Relaxed structures: PtAu2Cu4

In PtAu2Cu4, every Au atom was replaced by Li, Zn or Ag. Each began in the structure of PtAu2Cu4, and the atoms and the lattice relaxed within its symmetry.

PtAu2Cu4 (I4/mmm), relaxed in rVV10 (VASP):
{"group": "I4/mmm", "cell": {"a": 5.566, "c": 7.304}, "sites": [["Au", "4c", 0, 0.5, 0], ["Cu", "8f", 0.25, 0.25, 0.25], ["Pt", "2a", 0, 0, 0]]}

PtAu2Cu4 (I4/mmm), relaxed in rMS-RPBEl (VASP):
{"group": "I4/mmm", "cell": {"a": 5.416, "c": 7.168}, "sites": [["Au", "4c", 0, 0.5, 0], ["Cu", "8f", 0.25, 0.25, 0.25], ["Pt", "2a", 0, 0, 0]]}

PtAu2Cu4 (I4/mmm), relaxed in r2SCAN+SOC (our DFT code):
{"group": "I4/mmm", "cell": {"a": 5.451, "c": 7.12}, "sites": [["Au", "4c", 0, 0.5, 0], ["Cu", "8f", 0.25, 0.25, 0.25], ["Pt", "2a", 0, 0, 0]]}

PtAu2Cu4 (I4/mmm), relaxed in vdW-DF-cx (SIESTA):
{"group": "I4/mmm", "cell": {"a": 5.431, "c": 7.196}, "sites": [["Au", "4c", 0, 0.5, 0], ["Cu", "8f", 0.25, 0.25, 0.25], ["Pt", "2a", 0, 0, 0]]}

PtLi2Cu4 (I4/mmm), relaxed in PBEsol (our DFT code):
{"group": "I4/mmm", "cell": {"a": 4.949, "c": 7.633}, "sites": [["Cu", "8f", 0.25, 0.25, 0.25], ["Li", "4c", 0, 0.5, 0], ["Pt", "2a", 0, 0, 0]]}

PtLi2Cu4 (I4/mmm), relaxed in r2SCAN+SOC (our DFT code):
{"group": "I4/mmm", "cell": {"a": 4.962, "c": 7.681}, "sites": [["Cu", "8f", 0.25, 0.25, 0.25], ["Li", "4c", 0, 0.5, 0], ["Pt", "2a", 0, 0, 0]]}

PtLi2Cu4 (I4/mmm), relaxed in HSE06 (our DFT code):
{"group": "I4/mmm", "cell": {"a": 5.018, "c": 7.794}, "sites": [["Cu", "8f", 0.25, 0.25, 0.25], ["Li", "4c", 0, 0.5, 0], ["Pt", "2a", 0, 0, 0]]}

PtLi2Cu4 (I4/mmm), relaxed in vdW-DF-cx (SIESTA):
{"group": "I4/mmm", "cell": {"a": 4.975, "c": 7.682}, "sites": [["Cu", "8f", 0.25, 0.25, 0.25], ["Li", "4c", 0, 0.5, 0], ["Pt", "2a", 0, 0, 0]]}

PtZn2Cu4 (I4/mmm), relaxed in PBEsol (our DFT code):
{"group": "I4/mmm", "cell": {"a": 5.029, "c": 7.608}, "sites": [["Cu", "8f", 0.25, 0.25, 0.25], ["Pt", "2a", 0, 0, 0], ["Zn", "4c", 0, 0.5, 0]]}

PtZn2Cu4 (I4/mmm), relaxed in r2SCAN+SOC (our DFT code):
{"group": "I4/mmm", "cell": {"a": 5.043, "c": 7.656}, "sites": [["Cu", "8f", 0.25, 0.25, 0.25], ["Pt", "2a", 0, 0, 0], ["Zn", "4c", 0, 0.5, 0]]}

PtZn2Cu4 (I4/mmm), relaxed in HSE06 (our DFT code):
{"group": "I4/mmm", "cell": {"a": 5.085, "c": 7.796}, "sites": [["Cu", "8f", 0.25, 0.25, 0.25], ["Pt", "2a", 0, 0, 0], ["Zn", "4c", 0, 0.5, 0]]}

PtZn2Cu4 (I4/mmm), relaxed in vdW-DF-cx (SIESTA):
{"group": "I4/mmm", "cell": {"a": 5.032, "c": 7.69}, "sites": [["Cu", "8f", 0.25, 0.25, 0.25], ["Pt", "2a", 0, 0, 0], ["Zn", "4c", 0, 0.5, 0]]}

PtAg2Cu4 (I4/mmm), relaxed in PBEsol (our DFT code):
{"group": "I4/mmm", "cell": {"a": 5.355, "c": 7.241}, "sites": [["Ag", "4c", 0, 0.5, 0], ["Cu", "8f", 0.25, 0.25, 0.25], ["Pt", "2a", 0, 0, 0]]}

PtAg2Cu4 (I4/mmm), relaxed in rVV10 (VASP):
{"group": "I4/mmm", "cell": {"a": 5.508, "c": 7.404}, "sites": [["Ag", "4c", 0, 0.5, 0], ["Cu", "8f", 0.25, 0.25, 0.25], ["Pt", "2a", 0, 0, 0]]}

PtAg2Cu4 (I4/mmm), relaxed in rMS-RPBEl (VASP):
{"group": "I4/mmm", "cell": {"a": 5.38, "c": 7.283}, "sites": [["Ag", "4c", 0, 0.5, 0], ["Cu", "8f", 0.25, 0.25, 0.25], ["Pt", "2a", 0, 0, 0]]}

PtAg2Cu4 (I4/mmm), relaxed in r2SCAN+SOC (our DFT code):
{"group": "I4/mmm", "cell": {"a": 5.396, "c": 7.259}, "sites": [["Ag", "4c", 0, 0.5, 0], ["Cu", "8f", 0.25, 0.25, 0.25], ["Pt", "2a", 0, 0, 0]]}

PtAg2Cu4 (I4/mmm), relaxed in HSE06 (our DFT code):
{"group": "I4/mmm", "cell": {"a": 5.494, "c": 7.235}, "sites": [["Ag", "4c", 0, 0.5, 0], ["Cu", "8f", 0.25, 0.25, 0.25], ["Pt", "2a", 0, 0, 0]]}

PtAg2Cu4 (I4/mmm), relaxed in vdW-DF-cx (SIESTA):
{"group": "I4/mmm", "cell": {"a": 5.367, "c": 7.319}, "sites": [["Ag", "4c", 0, 0.5, 0], ["Cu", "8f", 0.25, 0.25, 0.25], ["Pt", "2a", 0, 0, 0]]}

PtLi2Cu4 (I4/mmm), held on the lattice of PtAu2Cu4, relaxed in r2SCAN (our DFT code):
{"group": "I4/mmm", "cell": {"a": 5.457, "c": 7.139}, "sites": [["Cu", "8f", 0.25, 0.25, 0.25], ["Li", "4c", 0, 0.5, 0], ["Pt", "2a", 0, 0, 0]]}

PtLi2Cu4 (I4/mmm), held on the lattice of PtAu2Cu4, relaxed in PBEsol (our DFT code):
{"group": "I4/mmm", "cell": {"a": 5.416, "c": 7.116}, "sites": [["Cu", "8f", 0.25, 0.25, 0.25], ["Li", "4c", 0, 0.5, 0], ["Pt", "2a", 0, 0, 0]]}

PtLi2Cu4 (I4/mmm), held on the lattice of PtAu2Cu4, relaxed in r2SCAN+SOC (our DFT code):
{"group": "I4/mmm", "cell": {"a": 5.451, "c": 7.12}, "sites": [["Cu", "8f", 0.25, 0.25, 0.25], ["Li", "4c", 0, 0.5, 0], ["Pt", "2a", 0, 0, 0]]}

PtLi2Cu4 (I4/mmm), held on the lattice of PtAu2Cu4, relaxed in HSE06 (our DFT code):
{"group": "I4/mmm", "cell": {"a": 5.525, "c": 7.127}, "sites": [["Cu", "8f", 0.25, 0.25, 0.25], ["Li", "4c", 0, 0.5, 0], ["Pt", "2a", 0, 0, 0]]}

PtLi2Cu4 (I4/mmm), held on the lattice of PtAu2Cu4, relaxed in vdW-DF-cx (SIESTA):
{"group": "I4/mmm", "cell": {"a": 5.431, "c": 7.195}, "sites": [["Cu", "8f", 0.25, 0.25, 0.25], ["Li", "4c", 0, 0.5, 0], ["Pt", "2a", 0, 0, 0]]}
